Zr3NbNi2 (Fd-3m)

The starting structure is that of Zr2Fe (Fd-3m), with Fe replaced by Ni, and the Zr on one of its sites replaced by Nb.

Method
VASP relaxed the atoms and the lattice in PBE, with PBE PAW potentials (Ni_pv, Zr_sv, Nb_pv), a 520 eV cutoff, Gaussian smearing of 0.1 eV and 4×4×4 k-points along the computed cell's own vectors. The spins are collinear and spin–orbit coupling is left out, so no moment has an orbital part. An atom's moment is the part within a sphere round it, so the atoms' moments needn't add up to the cell's.

Computing times, on virtual CPUs of a shared server
Method | k-points | Work | Runs | Total CPU time
PBE (VASP) | 4×4×4 | 1 cell of 24 atoms, relaxed | 4 | 4.5 h
A total includes any relaxation, mostly from another method's geometry, and further runs for band edges, spin states, other properties or references, whose cells and meshes can differ.

The PBE formation energy is against the pure elements, each relaxed by the same method, and has no fitted corrections. In a test on known compounds, such values lay typically 0.05 eV per atom from measured enthalpies, and over 0.18 in one case of ten. It doesn't show whether the crystal is stable against other compounds.

Results
Property | Method and value
Net spin moment of the 24-atom cell | PBE gives 0.00 μB
Formation energy | PBE gives −0.225 eV/atom
Volume | PBE gives 18.02 Å³ per atom

In PBE the state given has no atom with a moment of 0.1 μB or more, and no gap or one of under 0.1 eV. Its spins started with sizes of 1.5 μB on Ni. The crystal was first relaxed from a start with parallel spins, and two other patterns of signs were then tried at that geometry. Both ended with much the same moments as the first. An order that wasn't tried may lie lower. The relaxation kept the symmetry of the atoms and their starting spins. Any distortions of under 0.02 Å were then averaged out.

Structure
The crystal is cubic, Fd-3m (No. 227, origin choice 1), with a = 12.004 Å. These and the sites are of the conventional cell, and the computed one has 24 atoms.

Element | Site | Position | Spin moment in PBE (μB)
Ni | 32e | 0.0786, 0.0786, 0.4214 | 0.00
Zr | 48f | 0, 0, 0.1930 | 0.00
Nb | 16d | 0.1250, 0.1250, 0.6250 | 0.00